Relaxed structures: PbSe2

The amount of Sn in PbSe2 was varied, by putting it in place of one Se atom in cells of 24 and 6 atoms. In each cell the atoms and the lattice relaxed.

PbSe2 (I4/mcm), relaxed in OFR2 (VASP):
{"group": "I4/mcm", "cell": {"a": 6.402, "c": 7.719}, "sites": [["Pb", "4a", 0, 0, 0.25], ["Se", "8h", 0.1317, 0.3683, 0]]}

Sn substituting for Se in PbSe2 (I4/mcm), 6.25% Sn, relaxed in r2SCAN (our DFT code):
{"group": "Imm2", "cell": {"a": 9.102, "b": 15.606, "c": 9.316}, "sites": [["Pb", "8e", 0.2453, 0.1278, 0.7436], ["Pb", "8e", 0.2474, 0.3757, 0.7483], ["Se", "2a", 0, 0, 0.3767], ["Se", "2a", 0, 0, 0.6329], ["Se", "2b", 0, 0.5, 0.6354], ["Se", "4c", 0.13, 0.5, 0.0002], ["Se", "4c", 0.1323, 0, 0.0076], ["Se", "4d", 0, 0.248, 0.8756], ["Se", "4d", 0, 0.2493, 0.131], ["Se", "8e", 0.1303, 0.2527, 0.5], ["Sn", "2b", 0, 0.5, 0.359]]}

Sn substituting for Se in PbSe2 (I4/mcm), 6.25% Sn, relaxed in PBEsol (our DFT code):
{"group": "Imm2", "cell": {"a": 8.944, "b": 15.48, "c": 9.162}, "sites": [["Pb", "8e", 0.2433, 0.1287, 0.745], ["Pb", "8e", 0.2481, 0.3758, 0.7489], ["Se", "2a", 0, 0, 0.3719], ["Se", "2a", 0, 0, 0.6344], ["Se", "2b", 0, 0.5, 0.6374], ["Se", "4c", 0.1328, 0.5, 0.0021], ["Se", "4c", 0.1369, 0, 0.0037], ["Se", "4d", 0, 0.2494, 0.8739], ["Se", "4d", 0, 0.2495, 0.1347], ["Se", "8e", 0.1334, 0.2522, 0.4991], ["Sn", "2b", 0, 0.5, 0.3554]]}

Sn substituting for Se in PbSe2 (I4/mcm), 6.25% Sn, relaxed in OFR2 (VASP):
{"group": "Imm2", "cell": {"a": 8.988, "b": 15.449, "c": 9.198}, "sites": [["Pb", "8e", 0.2448, 0.1281, 0.7448], ["Pb", "8e", 0.2477, 0.3757, 0.749], ["Se", "2a", 0, 0, 0.3734], ["Se", "2a", 0, 0, 0.6342], ["Se", "2b", 0, 0.5, 0.6367], ["Se", "4c", 0.1321, 0.5, 0.0007], ["Se", "4c", 0.1352, 0, 0.0051], ["Se", "4d", 0, 0.2487, 0.8739], ["Se", "4d", 0, 0.2494, 0.1334], ["Se", "8e", 0.1325, 0.2523, 0.4994], ["Sn", "2b", 0, 0.5, 0.3568]]}

Sn substituting for Se in PbSe2 (I4/mcm), 6.25% Sn, relaxed in LDA (CP2K):
{"group": "Imm2", "cell": {"a": 8.863, "b": 15.226, "c": 9.077}, "sites": [["Pb", "8e", 0.2449, 0.1276, 0.7454], ["Pb", "8e", 0.2484, 0.3754, 0.7482], ["Se", "2a", 0, 0, 0.3708], ["Se", "2a", 0, 0, 0.6368], ["Se", "2b", 0, 0.5, 0.6391], ["Se", "4c", 0.1343, 0.5, 0.0008], ["Se", "4c", 0.1383, 0, 0.004], ["Se", "4d", 0, 0.2492, 0.8717], ["Se", "4d", 0, 0.2499, 0.1354], ["Se", "8e", 0.1348, 0.2517, 0.4993], ["Sn", "2b", 0, 0.5, 0.3578]]}

Sn substituting for Se in PbSe2 (I4/mcm), 25% Sn, relaxed in r2SCAN (our DFT code):
6
Lattice="-3.1456 3.1456 3.9884 3.1456 -3.1456 3.9884 3.3814 3.3814 -3.9884" pbc="T T T"
Pb 3.311 3.311 -1.994
Sn 4.19 1.045 0
Se 1.022 2.47 0
Pb 3.311 3.311 1.994
Se 2.47 1.022 3.988
Se -0.779 2.366 3.988

Sn substituting for Se in PbSe2 (I4/mcm), 25% Sn, relaxed in PBEsol (our DFT code):
6
Lattice="-3.0598 3.0598 3.9919 3.0598 -3.0598 3.9919 3.3192 3.3192 -3.9919" pbc="T T T"
Pb 3.31 3.31 -1.996
Sn 4.1 1.04 0
Se 1.01 2.348 0
Pb 3.31 3.31 1.996
Se 2.348 1.01 3.992
Se -0.8 2.259 3.992

Sn substituting for Se in PbSe2 (I4/mcm), 25% Sn, relaxed in r2SCAN+SOC (our DFT code):
6
Lattice="-3.1514 3.1514 3.9861 3.1514 -3.1514 3.9861 3.3848 3.3848 -3.9861" pbc="T T T"
Pb 3.295 3.295 -1.993
Sn 4.207 1.055 0
Se 1.024 2.485 0
Pb 3.295 3.295 1.993
Se 2.485 1.024 3.986
Se -0.766 2.385 3.986

Sn substituting for Se in PbSe2 (I4/mcm), 25% Sn, relaxed in OFR2 (VASP):
6
Lattice="-3.0989 3.0989 3.9501 3.0989 -3.0989 3.9501 3.3327 3.3327 -3.9501" pbc="T T T"
Pb 3.291 3.291 -1.975
Sn 4.135 1.036 0
Se 1.009 2.398 0
Pb 3.291 3.291 1.975
Se 2.398 1.009 3.95
Se -0.793 2.306 3.95

Sn substituting for Se in PbSe2 (I4/mcm), 25% Sn, relaxed in HSE06 (our DFT code):
6
Lattice="-3.1133 3.1133 4.0099 3.1133 -3.1133 4.0099 3.3642 3.3642 -4.0099" pbc="T T T"
Pb 3.324 3.324 -2.005
Sn 4.134 1.02 0
Se 1.028 2.442 0
Pb 3.324 3.324 2.005
Se 2.442 1.028 4.01
Se -0.793 2.32 4.01

Sn substituting for Se in PbSe2 (I4/mcm), 25% Sn, relaxed in LDA (CP2K):
6
Lattice="-3.0559 3.0559 3.903 3.0559 -3.0559 3.903 3.2795 3.2795 -3.903" pbc="T T T"
Pb 3.237 3.237 -1.951
Sn 4.082 1.026 0
Se 1.008 2.348 0
Pb 3.237 3.237 1.951
Se 2.348 1.008 3.903
Se -0.793 2.263 3.903
